Relaxed structures: In3GaAl3Sb7

In In3GaAl3Sb7, every Sb atom was replaced by P or As. Each began in the structure of In3GaAl3Sb7, and the atoms and the lattice relaxed within its symmetry.

In3GaAl3Sb7 (R3m), relaxed in r2SCAN:
{"group": "R3m", "cell": {"a": 4.477, "c": 76.863}, "sites": [["Al", "3a", 0, 0, 0.429], ["Al", "3a", 0, 0, 0.5705], ["Al", "3a", 0, 0, 0.7166], ["Ga", "3a", 0, 0, 0.1413], ["In", "3a", 0, 0, 0.0017], ["In", "3a", 0, 0, 0.2849], ["In", "3a", 0, 0, 0.8556], ["Sb", "3a", 0, 0, 0.1066], ["Sb", "3a", 0, 0, 0.248], ["Sb", "3a", 0, 0, 0.3942], ["Sb", "3a", 0, 0, 0.5359], ["Sb", "3a", 0, 0, 0.6819], ["Sb", "3a", 0, 0, 0.8188], ["Sb", "3a", 0, 0, 0.9651]]}

In3GaAl3Sb7 (R3m), relaxed in PBEsol:
{"group": "R3m", "cell": {"a": 4.46, "c": 76.454}, "sites": [["Al", "3a", 0, 0, 0.4291], ["Al", "3a", 0, 0, 0.5705], ["Al", "3a", 0, 0, 0.7166], ["Ga", "3a", 0, 0, 0.1414], ["In", "3a", 0, 0, 0.0017], ["In", "3a", 0, 0, 0.2848], ["In", "3a", 0, 0, 0.8556], ["Sb", "3a", 0, 0, 0.1067], ["Sb", "3a", 0, 0, 0.248], ["Sb", "3a", 0, 0, 0.3942], ["Sb", "3a", 0, 0, 0.5358], ["Sb", "3a", 0, 0, 0.6819], ["Sb", "3a", 0, 0, 0.8188], ["Sb", "3a", 0, 0, 0.965]]}

In3GaAl3P7 (R3m), relaxed in r2SCAN:
{"group": "R3m", "cell": {"a": 3.996, "c": 68.804}, "sites": [["Al", "3a", 0, 0, 0.429], ["Al", "3a", 0, 0, 0.5703], ["Al", "3a", 0, 0, 0.7171], ["Ga", "3a", 0, 0, 0.1408], ["In", "3a", 0, 0, 0.0022], ["In", "3a", 0, 0, 0.2847], ["In", "3a", 0, 0, 0.8553], ["P", "3a", 0, 0, 0.1063], ["P", "3a", 0, 0, 0.2475], ["P", "3a", 0, 0, 0.3944], ["P", "3a", 0, 0, 0.536], ["P", "3a", 0, 0, 0.6828], ["P", "3a", 0, 0, 0.8183], ["P", "3a", 0, 0, 0.9653]]}

In3GaAl3P7 (R3m), relaxed in PBEsol:
{"group": "R3m", "cell": {"a": 3.985, "c": 68.539}, "sites": [["Al", "3a", 0, 0, 0.429], ["Al", "3a", 0, 0, 0.5703], ["Al", "3a", 0, 0, 0.7171], ["Ga", "3a", 0, 0, 0.1409], ["In", "3a", 0, 0, 0.0021], ["In", "3a", 0, 0, 0.2847], ["In", "3a", 0, 0, 0.8554], ["P", "3a", 0, 0, 0.1064], ["P", "3a", 0, 0, 0.2475], ["P", "3a", 0, 0, 0.3944], ["P", "3a", 0, 0, 0.536], ["P", "3a", 0, 0, 0.6827], ["P", "3a", 0, 0, 0.8183], ["P", "3a", 0, 0, 0.9653]]}

In3GaAl3As7 (R3m), relaxed in r2SCAN:
{"group": "R3m", "cell": {"a": 4.14, "c": 71.25}, "sites": [["Al", "3a", 0, 0, 0.2831], ["Al", "3a", 0, 0, 0.4296], ["Al", "3a", 0, 0, 0.5711], ["As", "3a", 0, 0, 0.0347], ["As", "3a", 0, 0, 0.1816], ["As", "3a", 0, 0, 0.3174], ["As", "3a", 0, 0, 0.464], ["As", "3a", 0, 0, 0.6057], ["As", "3a", 0, 0, 0.7524], ["As", "3a", 0, 0, 0.8937], ["Ga", "3a", 0, 0, 0.8591], ["In", "3a", 0, 0, 0.1445], ["In", "3a", 0, 0, 0.7153], ["In", "3a", 0, 0, 0.9979]]}

In3GaAl3As7 (R3m), relaxed in PBEsol:
{"group": "R3m", "cell": {"a": 4.133, "c": 71.042}, "sites": [["Al", "3a", 0, 0, 0.429], ["Al", "3a", 0, 0, 0.5704], ["Al", "3a", 0, 0, 0.7169], ["As", "3a", 0, 0, 0.1063], ["As", "3a", 0, 0, 0.2476], ["As", "3a", 0, 0, 0.3943], ["As", "3a", 0, 0, 0.536], ["As", "3a", 0, 0, 0.6825], ["As", "3a", 0, 0, 0.8185], ["As", "3a", 0, 0, 0.9652], ["Ga", "3a", 0, 0, 0.141], ["In", "3a", 0, 0, 0.002], ["In", "3a", 0, 0, 0.2847], ["In", "3a", 0, 0, 0.8555]]}

In3GaAl3As7 (R3m), held on the lattice of In3GaAl3Sb7, relaxed in r2SCAN:
{"group": "R3m", "cell": {"a": 4.477, "c": 76.865}, "sites": [["Al", "3a", 0, 0, 0.4284], ["Al", "3a", 0, 0, 0.5701], ["Al", "3a", 0, 0, 0.7164], ["As", "3a", 0, 0, 0.1061], ["As", "3a", 0, 0, 0.2478], ["As", "3a", 0, 0, 0.3942], ["As", "3a", 0, 0, 0.536], ["As", "3a", 0, 0, 0.6823], ["As", "3a", 0, 0, 0.8187], ["As", "3a", 0, 0, 0.9652], ["Ga", "3a", 0, 0, 0.1407], ["In", "3a", 0, 0, 0.0025], ["In", "3a", 0, 0, 0.2853], ["In", "3a", 0, 0, 0.8561]]}

In3GaAl3As7 (R3m), held on the lattice of In3GaAl3Sb7, relaxed in PBEsol:
{"group": "R3m", "cell": {"a": 4.46, "c": 76.454}, "sites": [["Al", "3a", 0, 0, 0.2836], ["Al", "3a", 0, 0, 0.4298], ["Al", "3a", 0, 0, 0.5715], ["As", "3a", 0, 0, 0.0348], ["As", "3a", 0, 0, 0.1812], ["As", "3a", 0, 0, 0.3178], ["As", "3a", 0, 0, 0.464], ["As", "3a", 0, 0, 0.6059], ["As", "3a", 0, 0, 0.7522], ["As", "3a", 0, 0, 0.8938], ["Ga", "3a", 0, 0, 0.8592], ["In", "3a", 0, 0, 0.1439], ["In", "3a", 0, 0, 0.7147], ["In", "3a", 0, 0, 0.9976]]}
